Relaxed structures: Ca2RhPt3Si4

In Ca2RhPt3Si4, one Si atom in 12 (site 3 of 3) was replaced by Zn, Ge or As. All runs used one cell of 30 atoms, in which the atoms and the lattice relaxed.

Ca2RhPt3Si4 (C222), relaxed in r2SCAN+rVV10:
{"group": "C222", "cell": {"a": 5.778, "b": 5.782, "c": 10.112}, "sites": [["Ca", "4k", 0.25, 0.25, 0.747], ["Pt", "2b", 0, 0.5, 0], ["Pt", "4k", 0.25, 0.25, 0.3698], ["Rh", "2a", 0, 0, 0], ["Si", "2c", 0, 0.5, 0.5], ["Si", "2d", 0, 0, 0.5], ["Si", "4k", 0.25, 0.25, 0.1315]]}

Zn substituting for Si (site 3 of 3) in Ca2RhPt3Si4 (C222), 1 in 12, relaxed in r2SCAN:
30
Lattice="-4.1161 4.125 0 -8.2393 -4.132 0 0 0 10.1159" pbc="T T T"
Pt -6.149 -2.062 0.046
Rh -8.232 0.037 0.049
Rh -4.118 -0.002 0.027
Pt -6.177 2.06 0.029
Pt -2.088 2.058 0.046
Rh -4.121 4.084 0.049
Si -10.296 -0.006 1.298
Si -6.194 -0.015 1.32
Si -2.043 0.011 1.32
Ca -4.113 -2.06 2.538
Ca -4.124 2.056 2.538
Ca -8.238 -2.068 2.577
Pt -10.296 -0.006 3.729
Pt -6.158 0.015 3.754
Pt -2.078 -0.02 3.754
Si -6.1 -2.065 5.027
Si -8.235 0.074 5.031
Si -2.137 2.061 5.027
Si -4.118 4.046 5.031
Si -4.118 -0.002 5.087
Si -6.177 2.06 5.083
Pt -8.238 -2.068 6.132
Pt -4.108 -2.054 6.42
Pt -4.129 2.05 6.42
Ca -10.296 -0.006 7.541
Ca -6.194 -0.02 7.565
Ca -2.043 0.015 7.565
Zn -8.238 -2.068 8.698
Si -4.124 -2.066 8.843
Si -4.113 2.062 8.843

Zn substituting for Si (site 3 of 3) in Ca2RhPt3Si4 (C222), 1 in 12, relaxed in PBEsol:
30
Lattice="-4.0897 4.0996 0 -8.1853 -4.1055 0 0 0 10.1027" pbc="T T T"
Pt -6.116 -2.05 0.046
Rh -8.18 0.032 0.05
Rh -4.092 -0.002 0.026
Pt -6.137 2.048 0.028
Pt -2.067 2.046 0.046
Rh -4.093 4.063 0.05
Si -10.229 -0.005 1.305
Si -6.153 -0.013 1.325
Si -2.031 0.009 1.325
Ca -4.088 -2.049 2.529
Ca -4.095 2.045 2.529
Ca -8.184 -2.055 2.568
Pt -10.229 -0.005 3.72
Pt -6.117 0.017 3.742
Pt -2.067 -0.021 3.742
Si -6.065 -2.05 5.018
Si -8.179 0.069 5.023
Si -2.118 2.046 5.018
Si -4.094 4.026 5.023
Si -4.092 -0.002 5.082
Si -6.137 2.048 5.077
Pt -8.184 -2.055 6.137
Pt -4.083 -2.043 6.416
Pt -4.1 2.039 6.416
Ca -10.229 -0.005 7.537
Ca -6.154 -0.018 7.563
Ca -2.029 0.014 7.563
Zn -8.184 -2.055 8.675
Si -4.099 -2.054 8.828
Si -4.084 2.05 8.828

Zn substituting for Si (site 3 of 3) in Ca2RhPt3Si4 (C222), 1 in 12, relaxed in HSE06:
30
Lattice="-4.1116 4.1194 0 -8.2295 -4.1258 0 0 0 10.1141" pbc="T T T"
Pt -6.138 -2.059 0.05
Rh -4.114 -0.002 0.035
Pt -6.169 2.058 0.036
Pt -2.09 2.054 0.05
Rh -8.222 0.041 0.054
Rh -4.117 4.074 0.054
Si -10.284 -0.005 1.288
Si -6.19 -0.017 1.314
Si -2.038 0.012 1.314
Ca -4.107 -2.056 2.544
Ca -4.12 2.052 2.544
Ca -8.228 -2.065 2.587
Pt -10.284 -0.005 3.724
Pt -6.149 0.016 3.753
Pt -2.078 -0.02 3.753
Si -6.079 -2.062 5.025
Si -8.225 0.088 5.028
Si -2.149 2.058 5.025
Si -4.114 4.027 5.028
Si -4.114 -0.002 5.089
Si -6.169 2.058 5.084
Pt -8.228 -2.065 6.097
Pt -4.1 -2.049 6.432
Pt -4.128 2.045 6.432
Ca -10.284 -0.005 7.521
Ca -6.182 -0.016 7.556
Ca -2.045 0.012 7.556
Zn -8.228 -2.065 8.687
Si -4.119 -2.064 8.856
Si -4.109 2.06 8.856

Ge substituting for Si (site 3 of 3) in Ca2RhPt3Si4 (C222), 1 in 12, relaxed in r2SCAN:
30
Lattice="-4.1064 4.1075 0 -8.2188 -4.1135 0 0 0 10.1596" pbc="T T T"
Pt -6.143 -2.058 0.034
Rh -8.215 0.011 0.027
Rh -4.108 -0.002 0.011
Pt -6.162 2.052 0.011
Pt -2.073 2.054 0.034
Rh -4.108 4.092 0.027
Si -10.271 -0.005 1.341
Si -6.17 -0.007 1.337
Si -2.047 0.003 1.337
Ca -8.218 -2.059 2.604
Ca -4.108 -2.054 2.562
Ca -4.109 2.05 2.562
Pt -10.271 -0.005 3.76
Pt -6.147 0.014 3.762
Pt -2.07 -0.018 3.762
Si -6.116 -2.052 5.059
Si -8.212 0.045 5.061
Si -4.108 -0.002 5.097
Si -2.101 2.048 5.059
Si -6.162 2.052 5.098
Si -4.111 4.059 5.061
Pt -8.218 -2.059 6.251
Pt -4.103 -2.049 6.429
Pt -4.114 2.045 6.429
Ca -10.271 -0.005 7.565
Ca -6.164 -0.005 7.591
Ca -2.053 0.001 7.591
Ge -8.218 -2.059 8.762
Si -8.218 2.047 8.847
Si -4.105 2.057 8.847

Ge substituting for Si (site 3 of 3) in Ca2RhPt3Si4 (C222), 1 in 12, relaxed in PBEsol:
30
Lattice="-4.0817 4.083 0 -8.1697 -4.0894 0 0 0 10.1398" pbc="T T T"
Pt -6.108 -2.046 0.034
Rh -8.166 0.009 0.027
Rh -4.084 -0.002 0.01
Pt -6.125 2.039 0.01
Pt -2.059 2.041 0.034
Rh -4.083 4.069 0.027
Si -10.21 -0.005 1.343
Si -6.132 -0.006 1.339
Si -2.036 0.002 1.339
Ca -8.169 -2.047 2.592
Ca -4.085 -2.043 2.553
Ca -4.083 2.038 2.553
Pt -10.21 -0.005 3.748
Pt -6.11 0.014 3.749
Pt -2.057 -0.018 3.749
Si -6.083 -2.039 5.048
Si -2.084 2.035 5.048
Si -8.162 0.04 5.05
Si -4.084 -0.002 5.088
Si -6.125 2.039 5.088
Si -4.088 4.039 5.05
Pt -8.169 -2.047 6.252
Pt -4.08 -2.038 6.42
Pt -4.088 2.034 6.42
Ca -10.21 -0.005 7.555
Ca -6.126 -0.003 7.581
Ca -2.042 -0.001 7.581
Ge -8.169 -2.047 8.74
Si -8.169 2.034 8.825
Si -4.08 2.045 8.825

Ge substituting for Si (site 3 of 3) in Ca2RhPt3Si4 (C222), 1 in 12, relaxed in HSE06:
30
Lattice="-4.0958 4.0968 0 -8.1954 -4.1006 0 0 0 10.1654" pbc="T T T"
Pt -6.129 -2.052 0.033
Rh -8.193 0.012 0.028
Rh -4.097 -0.001 0.013
Pt -6.145 2.047 0.012
Pt -2.065 2.05 0.033
Rh -4.097 4.082 0.028
Si -10.243 -0.003 1.34
Si -6.155 -0.009 1.331
Si -2.039 0.006 1.331
Ca -8.195 -2.052 2.614
Ca -4.098 -2.048 2.567
Ca -4.097 2.045 2.567
Pt -10.243 -0.003 3.763
Pt -6.129 0.017 3.76
Pt -2.065 -0.019 3.76
Si -6.094 -2.043 5.061
Si -4.097 -0.001 5.102
Si -8.187 0.051 5.063
Si -6.145 2.047 5.103
Si -2.101 2.041 5.061
Si -4.103 4.043 5.063
Pt -8.195 -2.052 6.248
Pt -4.09 -2.041 6.44
Pt -4.105 2.038 6.44
Ca -10.243 -0.003 7.558
Ca -6.147 -0.003 7.59
Ca -2.048 0.001 7.59
Ge -8.195 -2.052 8.766
Si -8.198 2.04 8.86
Si -4.092 2.054 8.86

As substituting for Si (site 3 of 3) in Ca2RhPt3Si4 (C222), 1 in 12, relaxed in r2SCAN:
30
Lattice="-4.1036 4.1062 0 -8.2138 -4.1128 0 0 0 10.1755" pbc="T T T"
Rh -8.209 -4.104 0.029
Rh -8.216 -0.014 0.029
Rh -4.106 -0.002 0.014
Pt -6.158 2.051 0.011
Pt -6.148 -2.059 0.056
Pt -2.063 2.055 0.056
Si -6.176 -0.01 1.337
Si -2.036 0.005 1.337
Si -10.264 -0.006 1.355
Ca -4.115 -2.06 2.541
Ca -4.097 2.055 2.541
Ca -8.213 -2.059 2.63
Pt -10.264 -0.006 3.777
Pt -6.127 0.031 3.762
Pt -2.084 -0.036 3.762
Si -6.083 -2.039 5.058
Si -4.106 -0.002 5.124
Si -8.195 0.075 5.062
Si -2.129 2.035 5.058
Si -6.158 2.051 5.127
Si -4.12 4.026 5.062
Pt -8.213 -2.059 6.174
Pt -4.098 -2.042 6.465
Pt -4.114 2.038 6.465
Ca -10.264 -0.006 7.582
Ca -6.171 -0.015 7.62
Ca -2.041 0.01 7.62
As -8.213 -2.059 8.694
Si -8.221 2.035 8.878
Si -4.094 2.067 8.878

As substituting for Si (site 3 of 3) in Ca2RhPt3Si4 (C222), 1 in 12, relaxed in PBEsol:
30
Lattice="-4.0817 4.0838 0 -8.1673 -4.0877 0 0 0 10.1456" pbc="T T T"
Rh -8.163 -4.077 0.026
Rh -8.17 -0.013 0.026
Rh -4.083 -0.001 0.01
Pt -6.124 2.041 0.009
Pt -6.115 -2.046 0.051
Pt -2.051 2.044 0.051
Si -6.137 -0.005 1.338
Si -2.029 0.003 1.338
Si -10.207 -0.003 1.355
Ca -4.092 -2.048 2.534
Ca -4.074 2.045 2.534
Ca -8.167 -2.045 2.612
Pt -6.096 0.03 3.746
Pt -2.07 -0.033 3.746
Pt -10.207 -0.003 3.761
Si -6.06 -2.028 5.044
Si -8.151 0.065 5.049
Si -2.106 2.025 5.044
Si -4.097 4.017 5.049
Si -4.083 -0.001 5.106
Si -6.124 2.041 5.11
Pt -8.167 -2.045 6.19
Pt -4.077 -2.033 6.444
Pt -4.089 2.03 6.444
Ca -10.207 -0.003 7.564
Ca -6.133 -0.01 7.599
Ca -2.033 0.007 7.599
As -8.167 -2.045 8.681
Si -8.175 2.026 8.843
Si -4.073 2.055 8.843

As substituting for Si (site 3 of 3) in Ca2RhPt3Si4 (C222), 1 in 12, relaxed in r2SCAN+rVV10:
30
Lattice="-4.0881 4.0908 0 -8.1823 -4.0969 0 0 0 10.1588" pbc="T T T"
Rh -8.177 -4.086 0.028
Rh -8.185 -0.015 0.028
Rh -4.09 -0.002 0.014
Pt -6.134 2.043 0.01
Pt -6.127 -2.052 0.054
Pt -2.053 2.048 0.054
Si -6.152 -0.009 1.338
Si -2.028 0.005 1.338
Si -10.225 -0.005 1.356
Ca -4.099 -2.052 2.535
Ca -4.081 2.048 2.535
Ca -8.181 -2.05 2.624
Pt -10.225 -0.005 3.768
Pt -6.104 0.032 3.751
Pt -2.077 -0.036 3.751
Si -6.061 -2.031 5.05
Si -2.12 2.027 5.05
Si -4.09 -0.002 5.116
Si -8.163 0.074 5.055
Si -6.134 2.043 5.119
Si -4.105 4.012 5.055
Pt -8.181 -2.05 6.173
Pt -4.082 -2.034 6.459
Pt -4.098 2.03 6.459
Ca -10.225 -0.005 7.571
Ca -6.147 -0.014 7.61
Ca -2.033 0.01 7.61
As -8.181 -2.05 8.677
Si -8.191 2.027 8.86
Si -4.078 2.06 8.86

As substituting for Si (site 3 of 3) in Ca2RhPt3Si4 (C222), 1 in 12, relaxed in HSE06:
30
Lattice="-4.0887 4.0922 0 -8.1858 -4.1007 0 0 0 10.1828" pbc="T T T"
Rh -8.179 -4.088 0.032
Rh -8.189 -0.018 0.032
Rh -4.092 -0.003 0.016
Pt -6.136 2.043 0.012
Pt -10.229 -2.051 0.051
Pt -6.14 -2.055 0.051
Si -6.16 -0.016 1.332
Si -2.023 0.01 1.332
Si -10.229 -0.007 1.357
Ca -8.193 2.035 2.54
Ca -4.078 2.052 2.54
Ca -8.184 -2.053 2.643
Pt -10.229 -0.007 3.786
Pt -6.099 0.037 3.756
Pt -2.084 -0.043 3.756
Si -6.051 -2.026 5.062
Si -4.092 -0.003 5.135
Si -8.159 0.085 5.066
Si -6.136 2.043 5.137
Si -2.132 2.02 5.062
Si -4.113 4.002 5.066
Pt -8.184 -2.053 6.159
Pt -4.08 -2.032 6.486
Pt -4.103 2.027 6.486
Ca -10.229 -0.007 7.575
Ca -6.153 -0.018 7.623
Ca -2.03 0.013 7.623
As -8.184 -2.053 8.686
Si -8.2 2.02 8.897
Si -4.072 2.067 8.897
